Relaxed structures: Fe2CoNi

Hydrostatic pressure was applied to Fe2CoNi. The atoms and the lattice relaxed at each pressure.

Fe2CoNi (Fm-3m), at 3 GPa, spin-polarized, relaxed in PBEsol (GPAW):
{"group": "Fm-3m", "cell": {"a": 5.597}, "sites": [["Co", "4b", 0, 0, 0.5], ["Fe", "8c", 0.25, 0.25, 0.25], ["Ni", "4a", 0, 0, 0]]}

Fe2CoNi (Fm-3m), at 6 GPa, spin-polarized, relaxed in PBEsol (GPAW):
{"group": "Fm-3m", "cell": {"a": 5.572}, "sites": [["Co", "4b", 0, 0, 0.5], ["Fe", "8c", 0.25, 0.25, 0.25], ["Ni", "4a", 0, 0, 0]]}

Fe2CoNi (Fm-3m), at 12 GPa, spin-polarized, relaxed in PBEsol (GPAW):
{"group": "Fm-3m", "cell": {"a": 5.528}, "sites": [["Co", "4b", 0, 0, 0.5], ["Fe", "8c", 0.25, 0.25, 0.25], ["Ni", "4a", 0, 0, 0]]}
